Relaxed structures: FeSn2

In FeSn2, every Sn atom was replaced by Si, In or Pb. Each began in the structure of FeSn2, and the atoms and the lattice relaxed within its symmetry.

FeSi2 (Fmmm), spin-polarized, relaxed in PBEsol:
{"group": "Fmmm", "cell": {"a": 4.693, "b": 7.837, "c": 7.843}, "sites": [["Fe", "8f", 0.25, 0.25, 0.25], ["Si", "8h", 0, 0.1561, 0.5], ["Si", "8i", 0, 0, 0.1553]]}

FeSi2 (Fmmm), spin-polarized, relaxed in r2SCAN:
{"group": "Fmmm", "cell": {"a": 4.672, "b": 7.913, "c": 7.915}, "sites": [["Fe", "8f", 0.25, 0.25, 0.25], ["Si", "8h", 0, 0.1545, 0.5], ["Si", "8i", 0, 0, 0.1537]]}

FeSi2 (Fmmm), spin-polarized, relaxed in HSE06:
{"group": "Fmmm", "cell": {"a": 4.69, "b": 7.942, "c": 7.956}, "sites": [["Fe", "8f", 0.25, 0.25, 0.25], ["Si", "8h", 0, 0.1536, 0], ["Si", "8i", 0, 0, 0.3465]]}

FeIn2 (Fmmm), spin-polarized, not the ground state, relaxed in PBEsol:
{"group": "Fmmm", "cell": {"a": 5.342, "b": 9.123, "c": 9.142}, "sites": [["Fe", "8f", 0.25, 0.25, 0.25], ["In", "8h", 0, 0.1812, 0], ["In", "8i", 0, 0, 0.3183]]}

FeIn2 (Fmmm), spin-polarized, not the ground state, relaxed in HSE06:
{"group": "Fmmm", "cell": {"a": 5.456, "b": 9.484, "c": 9.521}, "sites": [["Fe", "8f", 0.25, 0.25, 0.25], ["In", "8h", 0, 0.1751, 0], ["In", "8i", 0, 0, 0.3256]]}

FePb2 (Fmmm), spin-polarized, relaxed in r2SCAN:
{"group": "Fmmm", "cell": {"a": 5.536, "b": 9.941, "c": 9.984}, "sites": [["Fe", "8f", 0.25, 0.25, 0.25], ["Pb", "8h", 0, 0.164, 0.5], ["Pb", "8i", 0, 0, 0.1624]]}

FeIn2 (Fmmm), held on the lattice of FeSn2, spin-polarized, relaxed in PBEsol:
{"group": "Fmmm", "cell": {"a": 5.248, "b": 9.097, "c": 9.115}, "sites": [["Fe", "8f", 0.25, 0.25, 0.25], ["In", "8h", 0, 0.1769, 0.5], ["In", "8i", 0, 0, 0.1771]]}

FeIn2 (Fmmm), held on the lattice of FeSn2, spin-polarized, relaxed in r2SCAN:
{"group": "Fmmm", "cell": {"a": 5.322, "b": 9.299, "c": 9.331}, "sites": [["Fe", "8f", 0.25, 0.25, 0.25], ["In", "8h", 0, 0.1743, 0], ["In", "8i", 0, 0, 0.3241]]}

FeIn2 (Fmmm), held on the lattice of FeSn2, spin-polarized, relaxed in HSE06:
{"group": "Fmmm", "cell": {"a": 5.367, "b": 9.422, "c": 9.457}, "sites": [["Fe", "8f", 0.25, 0.25, 0.25], ["In", "8h", 0, 0.1716, 0.5], ["In", "8i", 0, 0, 0.1729]]}
